Monoclinic GeTe3 from first principles

GeTe3 was modelled from PbSe3 (P21/m) by replacing Pb by Ge, then replacing Se by Te.

Structure relaxed by r2SCAN+rVV10 in the program VASP. Relaxed separately: rev-vdW-DF2 (VASP).

Computing times, on virtual CPUs of a shared Intel Xeon server
Method | k-points | One run
r2SCAN+rVV10 (VASP) | 7×9×4 | 4 min on 6 CPUs
rev-vdW-DF2 (VASP) | 7×9×4 | 1.9 min on 8 CPUs
SCAN (VASP) | 7×9×4 | 9.3 min on 1 CPU
HSE06 (VASP) | 4×5×2 | 13 min on 16 CPUs
One run is the wall time to compute the 8-atom cell from scratch, at fixed geometry with those k-points, plus any analysis of its bands, orbitals and charges, which differs between methods.

The cell's proportions changed by 46% as it relaxed. The density of states is a broadened average over interpolated bands, and can be 20% or more from the value at the Fermi level itself.

{"space_group": "P21/m (No. 11)", "abc_angstrom": [6.144, 4.156, 9.105], "angles": [90, 93.48, 90], "sites": [["Te", "2e", 0.2463, 0.25, 0.4026], ["Te", "2e", 0.2532, 0.75, 0.1354], ["Te", "2e", 0.2434, 0.25, 0.8532], ["Ge", "2e", 0.794, 0.25, 0.373]]}

Formation energy (eV/atom): r2SCAN+rVV10 gives 0.069, rev-vdW-DF2 gives 0.022
Volume per atom (Å³): r2SCAN+rVV10 gives 29.01, rev-vdW-DF2 gives 29.41
Density of states at E_F (states/eV per atom): r2SCAN+rVV10 gives 0.52, rev-vdW-DF2 gives 0.57

It has no band gap in r2SCAN+rVV10, and the states at the Fermi level are mainly Te p.

In r2SCAN+rVV10 it is unstable against its elements.